Relaxed structures: Ti3Si4C7

In Ti3Si4C7, every Ti atom was replaced by Zr, Mo or Hf. Each began in the structure of Ti3Si4C7, and the atoms and the lattice relaxed within its symmetry.

Ti3Si4C7 (R3m), relaxed in HSE06:
{"group": "R3m", "cell": {"a": 3.159, "c": 55.421}, "sites": [["C", "3a", 0, 0, 0.0367], ["C", "3a", 0, 0, 0.2225], ["C", "3a", 0, 0, 0.3186], ["C", "3a", 0, 0, 0.4659], ["C", "3a", 0, 0, 0.6072], ["C", "3a", 0, 0, 0.7543], ["C", "3a", 0, 0, 0.8442], ["Si", "3a", 0, 0, 0.1885], ["Si", "3a", 0, 0, 0.2843], ["Si", "3a", 0, 0, 0.4314], ["Si", "3a", 0, 0, 0.8099], ["Ti", "3a", 0, 0, 0.5699], ["Ti", "3a", 0, 0, 0.7169], ["Ti", "3a", 0, 0, 0.9998]]}

Zr3Si4C7 (R3m), unstable to distortion according to a learned potential, relaxed in HSE06:
{"group": "R3m", "cell": {"a": 3.266, "c": 58.063}, "sites": [["C", "3a", 0, 0, 0.037], ["C", "3a", 0, 0, 0.2192], ["C", "3a", 0, 0, 0.3161], ["C", "3a", 0, 0, 0.4674], ["C", "3a", 0, 0, 0.607], ["C", "3a", 0, 0, 0.758], ["C", "3a", 0, 0, 0.8433], ["Si", "3a", 0, 0, 0.1868], ["Si", "3a", 0, 0, 0.2835], ["Si", "3a", 0, 0, 0.4345], ["Si", "3a", 0, 0, 0.8105], ["Zr", "3a", 0, 0, 0.5684], ["Zr", "3a", 0, 0, 0.7192], ["Zr", "3a", 0, 0, 0.9991]]}

Mo3Si4C7 (R3m), relaxed in r2SCAN:
{"group": "R3m", "cell": {"a": 3.106, "c": 57.18}, "sites": [["C", "3a", 0, 0, 0.1566], ["C", "3a", 0, 0, 0.2444], ["C", "3a", 0, 0, 0.3925], ["C", "3a", 0, 0, 0.5338], ["C", "3a", 0, 0, 0.6821], ["C", "3a", 0, 0, 0.7794], ["C", "3a", 0, 0, 0.9643], ["Mo", "3a", 0, 0, 0.2815], ["Mo", "3a", 0, 0, 0.4299], ["Mo", "3a", 0, 0, 0.9992], ["Si", "3a", 0, 0, 0.1901], ["Si", "3a", 0, 0, 0.5675], ["Si", "3a", 0, 0, 0.716], ["Si", "3a", 0, 0, 0.8128]]}

Mo3Si4C7 (R3m), relaxed in PBEsol:
{"group": "R3m", "cell": {"a": 3.093, "c": 57.111}, "sites": [["C", "3a", 0, 0, 0.1566], ["C", "3a", 0, 0, 0.2446], ["C", "3a", 0, 0, 0.3926], ["C", "3a", 0, 0, 0.5338], ["C", "3a", 0, 0, 0.6821], ["C", "3a", 0, 0, 0.7793], ["C", "3a", 0, 0, 0.9644], ["Mo", "3a", 0, 0, 0.2814], ["Mo", "3a", 0, 0, 0.4296], ["Mo", "3a", 0, 0, 0.9991], ["Si", "3a", 0, 0, 0.1901], ["Si", "3a", 0, 0, 0.5675], ["Si", "3a", 0, 0, 0.716], ["Si", "3a", 0, 0, 0.8127]]}

Mo3Si4C7 (R3m), relaxed in HSE06:
{"group": "R3m", "cell": {"a": 3.093, "c": 56.974}, "sites": [["C", "3a", 0, 0, 0.1566], ["C", "3a", 0, 0, 0.2446], ["C", "3a", 0, 0, 0.3925], ["C", "3a", 0, 0, 0.5339], ["C", "3a", 0, 0, 0.6819], ["C", "3a", 0, 0, 0.7792], ["C", "3a", 0, 0, 0.9643], ["Mo", "3a", 0, 0, 0.2816], ["Mo", "3a", 0, 0, 0.4298], ["Mo", "3a", 0, 0, 0.9991], ["Si", "3a", 0, 0, 0.1902], ["Si", "3a", 0, 0, 0.5676], ["Si", "3a", 0, 0, 0.7161], ["Si", "3a", 0, 0, 0.8128]]}

Hf3Si4C7 (R3m), unstable to distortion according to a learned potential, relaxed in HSE06:
{"group": "R3m", "cell": {"a": 3.262, "c": 57.65}, "sites": [["C", "3a", 0, 0, 0.037], ["C", "3a", 0, 0, 0.2196], ["C", "3a", 0, 0, 0.3164], ["C", "3a", 0, 0, 0.4672], ["C", "3a", 0, 0, 0.607], ["C", "3a", 0, 0, 0.7574], ["C", "3a", 0, 0, 0.8434], ["Hf", "3a", 0, 0, 0.5686], ["Hf", "3a", 0, 0, 0.7188], ["Hf", "3a", 0, 0, 0.9991], ["Si", "3a", 0, 0, 0.1871], ["Si", "3a", 0, 0, 0.2837], ["Si", "3a", 0, 0, 0.4341], ["Si", "3a", 0, 0, 0.8105]]}

Hf3Si4C7 (R3m), held on the lattice of Ti3Si4C7, relaxed in HSE06:
{"group": "R3m", "cell": {"a": 3.159, "c": 55.42}, "sites": [["C", "3a", 0, 0, 0.0371], ["C", "3a", 0, 0, 0.2194], ["C", "3a", 0, 0, 0.3162], ["C", "3a", 0, 0, 0.4674], ["C", "3a", 0, 0, 0.6071], ["C", "3a", 0, 0, 0.7579], ["C", "3a", 0, 0, 0.8434], ["Hf", "3a", 0, 0, 0.5687], ["Hf", "3a", 0, 0, 0.7193], ["Hf", "3a", 0, 0, 0.9993], ["Si", "3a", 0, 0, 0.1867], ["Si", "3a", 0, 0, 0.2833], ["Si", "3a", 0, 0, 0.4341], ["Si", "3a", 0, 0, 0.8102]]}
